Co2NiAl (Pmmm)

This crystal was derived from Co2PtAl (Pmmm; itself made from CoPt by substitution) by replacing Pt by Ni.

Method
The geometry is from PBEsol (VASP, 500 eV cutoff) under symmetry constraints. Single-point runs followed with r2SCAN+rVV10 (VASP). Values from the machine-learned potential PET-OMat-S follow a separate relaxation.

Computing times, on virtual CPUs of a shared server
Method | k-points | One run
PBEsol (VASP) | 14×10×7 | 2.4 min on 1 CPU
r2SCAN+rVV10 (VASP) | 14×10×7 | 21 min on 4 CPUs
PET-OMat-S | n/a | under 1 s on 1 CPU
One run is the wall time to compute the 4-atom cell from scratch, at fixed geometry with those k-points, plus any analysis of its bands, orbitals and charges, which differs between methods.

The plasma energy is the unscreened one, from the bands' slopes on the Fermi surface, which was sampled on a fine grid of its own, and not on the k-mesh. It is not the plasmon's energy, which is shifted by transitions between bands. Among metals that have been measured, Drude fits to optical data mostly come within 10% of such values for simple and noble metals. They are up to about 40% lower for transition metals and their compounds, and lower still for strongly correlated ones. The mean over directions is a root mean square. Bulk Co2NiAl was computed with parallel spins. At its relaxed geometry under PBEsol, the lower of two antiparallel starts ends about 20 meV per magnetic atom higher, and no other order was tried.

Structure
{"space_group": "Pmmm (No. 47)", "abc_angstrom": [2.578, 3.354, 5.074], "angles": [90, 90, 90], "sites": [["Al", "1h", 0.5, 0.5, 0.5], ["Co", "2q", 0, 0, 0.2404], ["Ni", "1f", 0.5, 0.5, 0]]}

Stability
At 0 K, PET-OMat-S finds no imaginary vibration in a supercell of 64 atoms.

Properties
Method | Formation energy (eV/atom) | Spin moment per atom (μB) | Volume per atom (Å³) | Drude plasma energy (mean over directions), in eV
PBEsol | −0.179 | 0.65 | 10.97 | 4.73
PET-OMat-S | −0.173 | n/a | 11.37 | n/a
r2SCAN+rVV10 | n/a | 0.90 | n/a | n/a

It has no band gap in PBEsol, and the states at the Fermi level are mainly Co d and Ni d. The force field EAM disagrees on the volume per atom, giving 12.28 Å³.